Relaxed structures: Ti

Superlattices of Ti and Ta were built with (11-20) interfaces. Each has n planes of Ti and then n of Ta, and n was varied. Each stands free: its atoms and lattice relaxed, so the two kinds of layer share one in-plane lattice. The two pure crystals are given unstrained, in the same structure.

TaTi (Pmmm), 1 + 1 superlattice, unstable to distortion according to a learned potential, relaxed in r2SCAN (VASP):
{"group": "Pmmm", "cell": {"a": 2.759, "b": 4.725, "c": 8.173}, "sites": [["Ta", "1a", 0, 0, 0], ["Ta", "2s", 0.5, 0, 0.3306], ["Ti", "1g", 0, 0.5, 0.5], ["Ti", "2t", 0.5, 0.5, 0.1643]]}

TaTi (Pmmm), 1 + 1 superlattice, unstable to distortion according to a learned potential, relaxed in PBEsol (GPAW):
{"group": "Pmmm", "cell": {"a": 2.746, "b": 4.667, "c": 8.087}, "sites": [["Ta", "1a", 0, 0, 0], ["Ta", "2s", 0.5, 0, 0.3301], ["Ti", "1g", 0, 0.5, 0.5], ["Ti", "2t", 0.5, 0.5, 0.1642]]}

TaTi (Pmma), 2 + 2 superlattice, unstable to distortion according to a learned potential, relaxed in r2SCAN (VASP):
{"group": "Pmma", "cell": {"a": 8.169, "b": 2.759, "c": 9.467}, "sites": [["Ta", "2e", 0.25, 0, 0.3717], ["Ta", "4j", 0.0813, 0.5, 0.6296], ["Ti", "2e", 0.25, 0, 0.8788], ["Ti", "4j", 0.0881, 0.5, 0.1201]]}

TaTi (Pmma), 2 + 2 superlattice, unstable to distortion according to a learned potential, relaxed in PBEsol (GPAW):
{"group": "Pmma", "cell": {"a": 8.059, "b": 2.745, "c": 9.37}, "sites": [["Ta", "2e", 0.25, 0, 0.3724], ["Ta", "4j", 0.0807, 0.5, 0.6315], ["Ti", "2e", 0.25, 0, 0.8797], ["Ti", "4j", 0.0887, 0.5, 0.1192]]}

Ta (P6/mmm), unstable to distortion according to a learned potential, relaxed in r2SCAN (VASP):
{"group": "P6/mmm", "cell": {"a": 4.853, "c": 2.713}, "sites": [["Ta", "1a", 0, 0, 0], ["Ta", "2d", "1/3", "2/3", 0.5]]}
